Relaxed structures: Al2NP

In Al2NP, one P atom in 8 (site 2 of 2) was replaced by O, Se or Sn. All runs used one cell of 32 atoms, in which the atoms and the lattice relaxed.

Al2NP (P3m1), relaxed in HISS:
{"group": "P3m1", "cell": {"a": 3.464, "c": 11.376}, "sites": [["Al", "1a", 0, 0, 0.2488], ["Al", "1a", 0, 0, 0.7467], ["Al", "1b", "1/3", "2/3", 0.5431], ["Al", "1b", "1/3", "2/3", 0.9537], ["N", "1a", 0, 0, 0.5839], ["N", "1b", "1/3", "2/3", 0.7882], ["P", "1a", 0, 0, 0.0418], ["P", "1b", "1/3", "2/3", 0.3355]]}

Al2NP (P3m1), relaxed in HSE06:
{"group": "P3m1", "cell": {"a": 3.479, "c": 11.412}, "sites": [["Al", "1a", 0, 0, 0.2531], ["Al", "1a", 0, 0, 0.7512], ["Al", "1b", "1/3", "2/3", 0.0464], ["Al", "1b", "1/3", "2/3", 0.4566], ["N", "1a", 0, 0, 0.4163], ["N", "1b", "1/3", "2/3", 0.2123], ["P", "1a", 0, 0, 0.9581], ["P", "1b", "1/3", "2/3", 0.6642]]}

O substituting for P (site 2 of 2) in Al2NP (P3m1), 1 in 8, spin-polarized, relaxed in r2SCAN:
{"group": "P3m1", "cell": {"a": 6.887, "c": 11.436}, "sites": [["Al", "1a", 0, 0, 0.5906], ["Al", "1a", 0, 0, 0.9442], ["Al", "1b", "1/3", "2/3", 0.2494], ["Al", "1b", "1/3", "2/3", 0.7492], ["Al", "3d", 0.0028, 0.5014, 0.542], ["Al", "3d", 0.3019, 0.151, 0.2495], ["Al", "3d", 0.3495, 0.1747, 0.7502], ["Al", "3d", 0.5007, 0.0014, 0.9559], ["N", "1a", 0, 0, 0.7752], ["N", "1b", "1/3", "2/3", 0.585], ["N", "3d", 0.334, 0.167, 0.5851], ["N", "3d", 0.5007, 0.0014, 0.7898], ["O", "1a", 0, 0, 0.2806], ["P", "1b", "1/3", "2/3", 0.0441], ["P", "3d", 0.3278, 0.1639, 0.0427], ["P", "3d", 0.5024, 0.0049, 0.3345]]}

O substituting for P (site 2 of 2) in Al2NP (P3m1), 1 in 8, spin-polarized, relaxed in PBEsol:
{"group": "P3m1", "cell": {"a": 6.881, "c": 11.432}, "sites": [["Al", "1a", 0, 0, 0.5882], ["Al", "1a", 0, 0, 0.9436], ["Al", "1b", "1/3", "2/3", 0.2492], ["Al", "1b", "1/3", "2/3", 0.7496], ["Al", "3d", 0.0028, 0.5014, 0.5429], ["Al", "3d", 0.302, 0.151, 0.2499], ["Al", "3d", 0.3484, 0.1742, 0.7502], ["Al", "3d", 0.5009, 0.0018, 0.9553], ["N", "1a", 0, 0, 0.7745], ["N", "1b", "1/3", "2/3", 0.5847], ["N", "3d", 0.3338, 0.1669, 0.5844], ["N", "3d", 0.5005, 0.0009, 0.7887], ["O", "1a", 0, 0, 0.283], ["P", "1b", "1/3", "2/3", 0.0441], ["P", "3d", 0.3275, 0.1637, 0.0432], ["P", "3d", 0.5026, 0.0051, 0.3353]]}

Se substituting for P (site 2 of 2) in Al2NP (P3m1), 1 in 8, spin-polarized, relaxed in r2SCAN:
{"group": "P3m1", "cell": {"a": 6.977, "c": 11.448}, "sites": [["Al", "1a", 0, 0, 0.5658], ["Al", "1a", 0, 0, 0.9471], ["Al", "1b", "1/3", "2/3", 0.2451], ["Al", "1b", "1/3", "2/3", 0.7481], ["Al", "3d", 0.001, 0.5005, 0.5459], ["Al", "3d", 0.3397, 0.1698, 0.7486], ["Al", "3d", 0.3487, 0.1744, 0.2439], ["Al", "3d", 0.5001, 0.0001, 0.9523], ["N", "1a", 0, 0, 0.7805], ["N", "1b", "1/3", "2/3", 0.5844], ["N", "3d", 0.3338, 0.1669, 0.5848], ["N", "3d", 0.5005, 0.001, 0.787], ["P", "1b", "1/3", "2/3", 0.0402], ["P", "3d", 0.0033, 0.5016, 0.337], ["P", "3d", 0.3308, 0.1654, 0.0395], ["Se", "1a", 0, 0, 0.3389]]}

Se substituting for P (site 2 of 2) in Al2NP (P3m1), 1 in 8, spin-polarized, relaxed in PBEsol:
{"group": "P3m1", "cell": {"a": 6.965, "c": 11.456}, "sites": [["Al", "1a", 0, 0, 0.5649], ["Al", "1a", 0, 0, 0.9467], ["Al", "1b", "1/3", "2/3", 0.2442], ["Al", "1b", "1/3", "2/3", 0.7485], ["Al", "3d", 0.001, 0.5005, 0.5471], ["Al", "3d", 0.339, 0.1695, 0.7488], ["Al", "3d", 0.3499, 0.175, 0.2441], ["Al", "3d", 0.5004, 0.0007, 0.9515], ["N", "1a", 0, 0, 0.7799], ["N", "1b", "1/3", "2/3", 0.5844], ["N", "3d", 0.3337, 0.1669, 0.5844], ["N", "3d", 0.5004, 0.0009, 0.7858], ["P", "1b", "1/3", "2/3", 0.0397], ["P", "3d", 0.0043, 0.5021, 0.3382], ["P", "3d", 0.3307, 0.1653, 0.0399], ["Se", "1a", 0, 0, 0.3392]]}

Sn substituting for P (site 2 of 2) in Al2NP (P3m1), 1 in 8, spin-polarized, relaxed in r2SCAN:
{"group": "P3m1", "cell": {"a": 6.902, "c": 11.77}, "sites": [["Al", "1a", 0, 0, 0.5588], ["Al", "1a", 0, 0, 0.9468], ["Al", "1b", "1/3", "2/3", 0.2495], ["Al", "1b", "1/3", "2/3", 0.7455], ["Al", "3d", 0.0053, 0.5027, 0.9505], ["Al", "3d", 0.3367, 0.1683, 0.7501], ["Al", "3d", 0.3802, 0.1901, 0.2313], ["Al", "3d", 0.5014, 0.0027, 0.5482], ["N", "1a", 0, 0, 0.7848], ["N", "1b", "1/3", "2/3", 0.5862], ["N", "3d", 0.0048, 0.5024, 0.7897], ["N", "3d", 0.3404, 0.1702, 0.591], ["P", "1b", "1/3", "2/3", 0.0476], ["P", "3d", 0.0028, 0.5014, 0.3423], ["P", "3d", 0.3332, 0.1666, 0.0335], ["Sn", "1a", 0, 0, 0.3381]]}

Sn substituting for P (site 2 of 2) in Al2NP (P3m1), 1 in 8, spin-polarized, relaxed in PBEsol:
{"group": "P3m1", "cell": {"a": 6.887, "c": 11.781}, "sites": [["Al", "1a", 0, 0, 0.5639], ["Al", "1a", 0, 0, 0.9443], ["Al", "1b", "1/3", "2/3", 0.2509], ["Al", "1b", "1/3", "2/3", 0.7449], ["Al", "3d", 0.0078, 0.5039, 0.9496], ["Al", "3d", 0.3379, 0.1689, 0.7507], ["Al", "3d", 0.3739, 0.1869, 0.2306], ["Al", "3d", 0.5015, 0.0029, 0.549], ["N", "1a", 0, 0, 0.7817], ["N", "1b", "1/3", "2/3", 0.5849], ["N", "3d", 0.0053, 0.5026, 0.7885], ["N", "3d", 0.3407, 0.1703, 0.5909], ["P", "1b", "1/3", "2/3", 0.0502], ["P", "3d", 0, 0.5, 0.3425], ["P", "3d", 0.3333, 0.1667, 0.0328], ["Sn", "1a", 0, 0, 0.3426]]}
